Relaxed structures: GeSc2Se2Te2

Biaxial strain was applied to GeSc2Se2Te2 in the (001) plane. Positive strain is tensile. Indices refer to the conventional cell of the ordered crystal (I-4m2). The atoms and the rest of the lattice relaxed, so that the only stress is the imposed one.

GeSc2Se2Te2 (I-4m2), -1.6% biaxial strain in the (001) plane, relaxed in PBEsol (GPAW):
{"group": "I-4m2", "cell": {"a": 5.499, "c": 11.448}, "sites": [["Ge", "2a", 0, 0, 0], ["Sc", "2b", 0, 0, 0.5], ["Sc", "2d", 0, 0.5, 0.75], ["Se", "4f", 0, 0.5, 0.5106], ["Te", "4e", 0, 0, 0.2532]]}

GeSc2Se2Te2 (I-4m2), -0.8% biaxial strain in the (001) plane, relaxed in PBEsol (GPAW):
{"group": "I-4m2", "cell": {"a": 5.544, "c": 11.428}, "sites": [["Ge", "2a", 0, 0, 0], ["Sc", "2b", 0, 0, 0.5], ["Sc", "2d", 0, 0.5, 0.75], ["Se", "4f", 0, 0.5, 0.5107], ["Te", "4e", 0, 0, 0.2532]]}

GeSc2Se2Te2 (I-4m2), +0.8% biaxial strain in the (001) plane, relaxed in PBEsol (GPAW):
{"group": "I-4m2", "cell": {"a": 5.633, "c": 11.394}, "sites": [["Ge", "2a", 0, 0, 0], ["Sc", "2b", 0, 0, 0.5], ["Sc", "2d", 0, 0.5, 0.75], ["Se", "4f", 0, 0.5, 0.5111], ["Te", "4e", 0, 0, 0.2532]]}

GeSc2Se2Te2 (I-4m2), +1.6% biaxial strain in the (001) plane, relaxed in PBEsol (GPAW):
{"group": "I-4m2", "cell": {"a": 5.678, "c": 11.378}, "sites": [["Ge", "2a", 0, 0, 0], ["Sc", "2b", 0, 0, 0.5], ["Sc", "2d", 0, 0.5, 0.75], ["Se", "4f", 0, 0.5, 0.5113], ["Te", "4e", 0, 0, 0.2532]]}

GeSc2Se2Te2 (I-4m2), +1.6% biaxial strain in the (001) plane, other dimensions held, relaxed in PBEsol (GPAW):
{"group": "I-4m2", "cell": {"a": 5.678, "c": 11.41}, "sites": [["Ge", "2a", 0, 0, 0], ["Sc", "2b", 0, 0, 0.5], ["Sc", "2d", 0, 0.5, 0.75], ["Se", "4f", 0, 0.5, 0.5117], ["Te", "4e", 0, 0, 0.2534]]}
